Crystal record: Ta3Nb2Au (Cmmm)

Ta3Nb2Au was modelled from Nb5Au (Cmmm) by replacing 60% of the Nb by Ta in an ordered pattern.

We optimised the atoms and lattice with plane-wave r2SCAN in our DFT code, keeping the symmetry. For comparison we relaxed it with the hybrid HSE06 (our DFT code), PBEsol (our DFT code) and the machine-learned potential MACE-MPA-0.

Computing times, on virtual CPUs of a shared AMD EPYC server
Method | k-points | One run
r2SCAN (our DFT code) | 8×8×11 | 64 s on 1 CPU
r2SCAN (VASP) | 8×8×11 | not given
PBEsol (our DFT code) | 8×8×11 | 44 s on 1 CPU
r2SCAN+rVV10 (VASP) | 8×8×11 | not given
TM (VASP) | 8×8×11 | not given
HISS (our DFT code) | 7×7×9 | 84 s on 6 CPUs
HSE06 (our DFT code) | 7×7×9 | 49 s on 6 CPUs
MACE-MPA-0 | n/a | under 1 s on 1 CPU
One run is the wall time to compute the 6-atom cell from scratch, at fixed geometry with those k-points, plus any analysis of its bands, orbitals and charges, which differs between methods.

HSE06 tends to make a metal's bands too wide and its moments too large, so a GGA is often nearer to measurement. The density of states is a broadened average over interpolated bands, and can be 20% or more from the value at the Fermi level itself.

Property | Method and value
Formation energy (eV/atom) | r2SCAN gives −0.056, HSE06 gives −0.067, PBEsol gives −0.065, MACE-MPA-0 gives −0.048
Volume per atom (Å³) | r2SCAN gives 17.71, HSE06 gives 17.67, PBEsol gives 17.34, MACE-MPA-0 gives 18.03
Bulk modulus (GPa) | PBEsol gives 206, MACE-MPA-0 gives 197
Density of states within 0.4 eV of E_F (states/eV per atom) | r2SCAN gives 0.82, HSE06 gives 0.65, PBEsol gives 0.86
Shear modulus (GPa) | PBEsol gives 78, MACE-MPA-0 gives 63
Debye temperature from elasticity (K) | PBEsol gives 296, MACE-MPA-0 gives 269

It has no band gap in r2SCAN, and the states at the Fermi level are mainly Ta d and Nb d. It has none in HISS or HSE06 either.

At 0 K, r2SCAN finds no imaginary vibration at the zone centre. Its r2SCAN energy of mixing from Nb5Au and Ta5Au in the Cmmm structure is −14 meV/atom.

The crystal is orthorhombic, Cmmm (No. 65), with a = 4.634 Å, b = 13.498 Å, c = 3.398 Å. Its sites are Ta 2a (0, 0, 0), 4i (0, 0.3281, 0); Nb 4j (0, 0.1622, 1/2); Au 2c (0, 1/2, 1/2).